Relaxed structures: Sc8AsPS4

In Sc8AsPS4, every Sc atom was replaced by Al, Y, In or Lu. Each began in the structure of Sc8AsPS4, and the atoms and the lattice relaxed within its symmetry.

Al8AsPS4 (Amm2), unstable to distortion according to a learned potential, relaxed in PBEsol (VASP):
{"group": "Amm2", "cell": {"a": 13.219, "b": 3.473, "c": 12.012}, "sites": [["Al", "2a", 0, 0, 0.5889], ["Al", "2b", 0.5, 0, 0.3109], ["Al", "4c", 0.1073, 0, 0.3218], ["Al", "4c", 0.329, 0, 0.0114], ["Al", "4c", 0.3862, 0, 0.6774], ["As", "2a", 0, 0, 0.9443], ["P", "2b", 0.5, 0, 0.9435], ["S", "4c", 0.1432, 0, 0.6939], ["S", "4c", 0.265, 0, 0.4018]]}

Y8AsPS4 (Amm2), unstable to distortion according to a learned potential, relaxed in PBEsol (VASP):
{"group": "Amm2", "cell": {"a": 12.937, "b": 3.845, "c": 12.585}, "sites": [["As", "2a", 0, 0, 0.8925], ["P", "2b", 0.5, 0, 0.1069], ["S", "4c", 0.189, 0, 0.6366], ["S", "4c", 0.3145, 0, 0.3624], ["Y", "2a", 0, 0, 0.557], ["Y", "2b", 0.5, 0, 0.4503], ["Y", "4c", 0.1303, 0, 0.2744], ["Y", "4c", 0.2534, 0, 0.0004], ["Y", "4c", 0.374, 0, 0.7229]]}

In8AsPS4 (Amm2), unstable to distortion according to a learned potential, relaxed in PBEsol (VASP):
{"group": "Amm2", "cell": {"a": 12.161, "b": 4.139, "c": 13.664}, "sites": [["As", "2a", 0, 0, 0.9211], ["In", "2a", 0, 0, 0.54], ["In", "2b", 0.5, 0, 0.4652], ["In", "4c", 0.1206, 0, 0.2772], ["In", "4c", 0.2527, 0, 0.0001], ["In", "4c", 0.3814, 0, 0.7224], ["P", "2b", 0.5, 0, 0.074], ["S", "4c", 0.1767, 0, 0.647], ["S", "4c", 0.3278, 0, 0.3531]]}

Lu8AsPS4 (Amm2), unstable to distortion according to a learned potential, relaxed in PBEsol (VASP):
{"group": "Amm2", "cell": {"a": 12.682, "b": 3.723, "c": 12.169}, "sites": [["As", "2a", 0, 0, 0.8963], ["Lu", "2a", 0, 0, 0.5641], ["Lu", "2b", 0.5, 0, 0.4443], ["Lu", "4c", 0.1286, 0, 0.2761], ["Lu", "4c", 0.2552, 0, 0.0007], ["Lu", "4c", 0.3757, 0, 0.7208], ["P", "2b", 0.5, 0, 0.1032], ["S", "4c", 0.1899, 0, 0.6376], ["S", "4c", 0.3139, 0, 0.3608]]}

Lu8AsPS4 (Amm2), held on the lattice of Sc8AsPS4, relaxed in r2SCAN (VASP):
{"group": "Amm2", "cell": {"a": 12.193, "b": 3.67, "c": 11.94}, "sites": [["As", "2a", 0, 0, 0.8957], ["Lu", "2a", 0, 0, 0.5606], ["Lu", "2b", 0.5, 0, 0.447], ["Lu", "4c", 0.1275, 0, 0.2739], ["Lu", "4c", 0.2544, 0, 0.0005], ["Lu", "4c", 0.3766, 0, 0.7233], ["P", "2b", 0.5, 0, 0.104], ["S", "4c", 0.1905, 0, 0.6371], ["S", "4c", 0.313, 0, 0.3616]]}

Lu8AsPS4 (Amm2), held on the lattice of Sc8AsPS4, relaxed in PBEsol (VASP):
{"group": "Amm2", "cell": {"a": 12.001, "b": 3.632, "c": 11.806}, "sites": [["As", "2a", 0, 0, 0.8955], ["Lu", "2a", 0, 0, 0.5595], ["Lu", "2b", 0.5, 0, 0.4484], ["Lu", "4c", 0.1274, 0, 0.2734], ["Lu", "4c", 0.2541, 0, 0.0004], ["Lu", "4c", 0.3768, 0, 0.7237], ["P", "2b", 0.5, 0, 0.1044], ["S", "4c", 0.1906, 0, 0.6374], ["S", "4c", 0.3131, 0, 0.3612]]}
